Monoclinic Pb3Hg2Se3Te2 from first principles

Pb3Hg2Se3Te2 was modelled from Cd3Zn2Se3Te2 (Cm; itself made from CdSe by substitution) by replacing Zn by Hg, then replacing Cd by Pb.

The geometry is from PBEsol (our DFT code, 420 eV cutoff) under symmetry constraints. Values from the hybrid HISS+SOC (our DFT code) and the machine-learned potential PET-OMat-S follow a separate relaxation.

Computing times, on virtual CPUs of a shared AMD EPYC server
Method | k-points | One run
PBEsol (our DFT code) | 6×5×6 | 2.8 min on 1 CPU
r2SCAN (our DFT code) | 6×5×6 | 81 s on 2 CPUs
mTASK (VASP) | 6×5×6 | not given
HSE06 (our DFT code) | 4×4×4 | 92 s on 4 CPUs
HISS+SOC (our DFT code) | 4×4×4 | 6.5 min on 16 CPUs
PET-OMat-S | n/a | under 1 s on 1 CPU
One run is the wall time to compute the 10-atom cell from scratch, at fixed geometry with those k-points, plus any analysis of its bands, orbitals and charges, which differs between methods. Semilocal runs correct the energies, forces and stresses of HSE06 (our DFT code) and HISS+SOC (our DFT code) for a coarse k-mesh, and a single run's time leaves them out.

The cell's proportions changed by 95% as it relaxed. A machine-learned potential finds that this structure, once disturbed, distorts and gains at least 16 meV per atom. HISS is a doubly range-separated hybrid on PBE, with exact exchange only at middle range. A review of the runs doubts the band gap and harmonic-mean electron mass from r2SCAN (our DFT code), HSE06 (our DFT code) and HISS+SOC (our DFT code), as this method may have relaxed the cell to another structure than the given one.

The crystal is monoclinic (Cm). Its primitive cell in POSCAR format:
Pb3Hg2Se3Te2
1.0
0 4.3752 0
-1.1793 0 4.1734
15.021 -2.1876 2.0142
Hg Se Pb Te
2 3 3 2
Direct
0.0052 0.1424 0.0105
0.602 0.6097 0.2041
0.0995 0.2354 0.1989
0.6937 0.8403 0.3873
0.299 0.4416 0.5979
0.1957 0.3153 0.3914
0.7954 0.9284 0.5908
0.3985 0.5388 0.797
0.5075 0.6532 0.015
0.9036 0.0449 0.8072

At 0 K, PBEsol finds no imaginary vibration at the zone centre, though PET-OMat-S finds a vibration that is very soft or unstable.

Property | PBEsol | HISS+SOC | PET-OMat-S
Band gap (eV) | 0.00 | 0.92 | n/a
Formation energy (eV/atom) | −0.285 | n/a | −0.301
Volume per atom (Å³) | 28.47 | 31.24 | 31.98
Bulk modulus (GPa) | n/a | n/a | 20
Harmonic-mean electron mass (m_e) | n/a | 0.313 | n/a

It has no band gap in PBEsol.